Crystal record: Mn3Co4Ga (I4/mmm)

Mn3Co4Ga was built from Fe3Co4Ga (P4/mmm) by replacing Fe by Mn, then rearranging the Mn and Ga atoms into a pattern of space group I4/mmm.

Method
Structure relaxed by r2SCAN in the program VASP. Also run on that structure: v2-sregTM (VASP). Relaxed separately: PBEsol (VASP) and the machine-learned potential MACE-MPA-0.

Computing times, on virtual CPUs of a shared Intel Xeon server
Method | k-points | One run
r2SCAN (VASP) | 6×6×6 | not given
r2SCAN (GPAW) | 6×6×6 | 30 min on 8 CPUs
PBEsol (VASP) | 6×6×6 | not given
v2-sregTM (VASP) | 6×6×6 | not given
MACE-MPA-0 | n/a | under 1 s on 1 CPU
PBEsol+DMFT (w2dynamics) | 6×6×6 | not given
One run is the wall time to compute the 16-atom cell from scratch, at fixed geometry with those k-points, plus any analysis of its bands, orbitals and charges, which differs between methods. DMFT's k-points and times are for primitive cells, which can have fewer atoms, and one run covers its bands and all the iterations of its loop.

r2SCAN tends to overstate a metal's moments. The formation energy's elemental references include antiferromagnetic fcc Mn. v2-sregTM is a simplified and regularised form of Tao and Mo's meta-GGA. The density of states is a broadened average over interpolated bands, and can be 20% or more from the value at the Fermi level itself. The spins were started parallel, and another order may lie lower.

Properties
Property | Method and value
Formation energy (eV/atom) | r2SCAN gives −0.182, PBEsol gives −0.103, MACE-MPA-0 gives −0.137
Spin moment per atom (μB) | r2SCAN gives 1.55, PBEsol gives 1.50, v2-sregTM gives 1.51
Volume per atom (Å³) | r2SCAN gives 11.48, PBEsol gives 11.12, MACE-MPA-0 gives 11.97
Bulk modulus (GPa) | MACE-MPA-0 gives 182
Density of states within 0.4 eV of E_F (states/eV per atom) | r2SCAN gives 0.83, PBEsol gives 0.73, v2-sregTM gives 0.69

It has no band gap in r2SCAN, and the states at the Fermi level are mainly Co d and Mn d. Dynamical mean-field theory (PBEsol+DMFT in w2dynamics; U = 7.3 eV and J = 0.88 eV on Co d; U = 6 eV and J = 0.76 eV on Mn d) describes the paramagnet at 600 K. Such results depend on U and J. The paramagnet is a bad metal, in which d electrons of Mn scatter too strongly to form quasiparticles, so it has no mass enhancement. It has unscreened d moments of up to 3.3 μB.

Stability
At 0 K, MACE-MPA-0 finds no imaginary vibration in a supercell of 64 atoms. In r2SCAN another ordering, of space group I41/amd, lies 15 meV/atom lower.

Structure
Tetragonal, I4/mmm (No. 139), with a = 5.675 Å, c = 11.410 Å
Mn 8g (0, 1/2, 0.1248), 4e (0, 0, 0.3745)
Ga 4e (0, 0, 0.1270)
Co 8h (0.253, 0.253, 0), 8f (1/4, 1/4, 1/4)